Trigonal Re2MoSe4Te2 from first principles

This crystal was derived from Ta2MoSe4Te2 (P3m1) by replacing Ta by Re.

The geometry is from r2SCAN+rVV10 (our DFT code, 500 eV cutoff) under symmetry constraints. Single-point runs followed with the hybrid HSE06 (our DFT code) and LDA (GPAW). Values from rVV10 (our DFT code) follow a separate relaxation.

Computing times, on virtual CPUs of a shared AMD EPYC server
Method | k-points | One run
r2SCAN+rVV10 (our DFT code) | 10×10×2 | 90 s on 1 CPU
r2SCAN+rVV10 (VASP) | 10×10×2 | not given
rVV10 (our DFT code) | 10×10×2 | 68 s on 1 CPU
LDA (GPAW) | 10×10×2 | not given
OFR2 (VASP) | 10×10×2 | not given
r2SCAN (our DFT code) | 10×10×2 | 55 s on 1 CPU
HSE06 (our DFT code) | 10×10×2 | 99 s on 8 CPUs
PBEsol+DMFT (w2dynamics) | 12×12×2 | not given
One run is the wall time to compute the 9-atom cell from scratch, at fixed geometry with those k-points, plus any analysis of its bands, orbitals and charges, which differs between methods. DMFT's k-points and times are for primitive cells, which can have fewer atoms, and one run covers its bands and all the iterations of its loop.

A machine-learned potential finds that this structure, once disturbed, distorts and gains at least 48 meV per atom. HSE06 tends to make a metal's bands too wide and its moments too large, so a GGA is often nearer to measurement. The density of states is a broadened average over interpolated bands, and can be 20% or more from the value at the Fermi level itself.

The crystal is trigonal (P3m1). Its primitive cell in extended XYZ format, in Å:
9
Lattice="-1.7287 2.9941 0 -1.7287 -2.9941 0 0 0 20.291" pbc="T T T"
Se 0 0 4.817
Se 0 0 7.872
Se -1.729 -0.998 1.655
Se -1.729 -0.998 18.892
Mo 0 0 13.037
Te -1.729 -0.998 11.21
Te -1.729 -0.998 14.863
Re 0 0 0.127
Re -1.729 -0.998 6.344

Method | Formation energy (eV/atom) | Volume per atom (Å³) | Density of states at E_F (states/eV per atom)
r2SCAN+rVV10 | −0.172 | 23.34 | 0.49
HSE06 | n/a | n/a | 0.36
rVV10 | −0.055 | 24.07 | 0.63
LDA | n/a | n/a | 0.55

It has no band gap in r2SCAN+rVV10, and the states at the Fermi level are mainly Re d. It has none in HSE06 either. Dynamical mean-field theory (PBEsol+DMFT in w2dynamics; U = 3.2 eV and J = 0.53 eV on Mo d; a static U of 3 eV on Se p and 2 eV on Te p) describes the paramagnet at 600 K. Such results depend on U and J, and some true Mott insulators stay metals. The paramagnet is a Fermi liquid. It has a mass enhancement of 1.0 and no large unscreened d moment.